Relaxed structures: CoCuIn

In CoCuIn, one In atom in 8 was replaced by Zn, Ga or Sn. All runs used one cell of 24 atoms, in which the atoms and the lattice relaxed.

Zn substituting for In in CoCuIn (Cmcm), 1 in 8, spin-polarized, relaxed in PBEsol:
{"group": "Fmm2", "cell": {"a": 8.068, "b": 9.976, "c": 16.624}, "sites": [["Co", "8c", 0, 0.1247, 0.3731], ["Co", "8c", 0, 0.1254, 0.873], ["Co", "16e", 0.2427, 0.1256, 0.6241], ["Cu", "4a", 0, 0, 0.0955], ["Cu", "4a", 0, 0, 0.5712], ["Cu", "8b", 0.25, 0.25, 0.4212], ["Cu", "8c", 0, 0.2327, 0.1731], ["Cu", "8d", 0.2482, 0, 0.3262], ["In", "4a", 0, 0, 0.7243], ["In", "8b", 0.25, 0.25, 0.2703], ["In", "8c", 0, 0.2484, 0.0216], ["In", "8d", 0.2366, 0, 0.9786], ["Zn", "4a", 0, 0, 0.2383]]}

Ga substituting for In in CoCuIn (Cmcm), 1 in 8, spin-polarized, relaxed in PBEsol:
{"group": "Fmm2", "cell": {"a": 8.08, "b": 9.992, "c": 16.594}, "sites": [["Co", "8c", 0, 0.1256, 0.8728], ["Co", "8c", 0, 0.1258, 0.3706], ["Co", "16e", 0.2426, 0.1258, 0.6244], ["Cu", "4a", 0, 0, 0.0962], ["Cu", "4a", 0, 0, 0.571], ["Cu", "8b", 0.25, 0.25, 0.4216], ["Cu", "8c", 0, 0.2327, 0.1737], ["Cu", "8d", 0.2497, 0, 0.3264], ["Ga", "4a", 0, 0, 0.2386], ["In", "4a", 0, 0, 0.724], ["In", "8b", 0.25, 0.25, 0.2707], ["In", "8c", 0, 0.2488, 0.0216], ["In", "8d", 0.2359, 0, 0.9789]]}

Sn substituting for In in CoCuIn (Cmcm), 1 in 8, spin-polarized, relaxed in PBEsol:
{"group": "Fmm2", "cell": {"a": 8.064, "b": 10.002, "c": 16.902}, "sites": [["Co", "8c", 0, 0.1251, 0.8749], ["Co", "8c", 0, 0.126, 0.373], ["Co", "16e", 0.2487, 0.1245, 0.1262], ["Cu", "4a", 0, 0, 0.0784], ["Cu", "4a", 0, 0, 0.5817], ["Cu", "8b", 0.25, 0.25, 0.4195], ["Cu", "8c", 0, 0.2488, 0.6697], ["Cu", "8d", 0.25, 0, 0.3305], ["In", "4a", 0, 0, 0.7305], ["In", "8b", 0.25, 0.25, 0.2706], ["In", "8c", 0, 0.2494, 0.5201], ["In", "8d", 0.2479, 0, 0.4799], ["Sn", "4a", 0, 0, 0.2283]]}
